GdHgCd (P63/mmc)

GdHgCd was modelled from GdAgPb (P63/mmc; itself made from GdCuPb by substitution) by replacing Ag by Hg, then replacing Pb by Cd.

How was it computed?
Structure relaxed by PBE in the program VASP. Relaxed separately: the machine-learned potential MACE-MPA-0.

Computing times, on virtual CPUs of a shared server
Method | k-points | One run
PBE (VASP) | 8×8×5 | 3 min on 12 CPUs
MACE-MPA-0 | n/a | under 1 s on 1 CPU
One run is the wall time to compute the 6-atom cell from scratch, at fixed geometry with those k-points, plus any analysis of its bands, orbitals and charges, which differs between methods.

The density of states is a broadened average over interpolated bands, and can be 20% or more from the value at the Fermi level itself. The orbitals' densities at the program's own Fermi level add up to more than the PBE density of states. Two such values in three are over 10% too low, and some by half. PBE: Without U the 4f levels lie too near the Fermi level. The spins were started parallel, and another order may lie lower.

Where are the atoms?
The crystal is hexagonal (P63/mmc). Its primitive cell in fractional coordinates:
a, b, c = 4.978, 4.978, 7.012 Å; α, β, γ = 90°, 90°, 120°
Hg 0.3333 0.6667 0.25
Hg 0.6667 0.3333 0.75
Gd 0 0 0.5
Gd 0 0 0
Cd 0.3333 0.6667 0.75
Cd 0.6667 0.3333 0.25

What does the calculation predict?
Property | PBE | MACE-MPA-0
Formation energy (eV/atom) | −0.408 | −0.401
Spin moment per atom (μB) | 2.45 | n/a
Volume per atom (Å³) | 25.08 | 25.04
Bulk modulus (GPa) | n/a | 56
Density of states at E_F (states/eV per atom) | 0.90 | n/a

It has no band gap in PBE, and the states at the Fermi level are mainly Gd f.

What is known of its stability?
At 0 K, MACE-MPA-0 finds no imaginary vibration in a supercell of 48 atoms.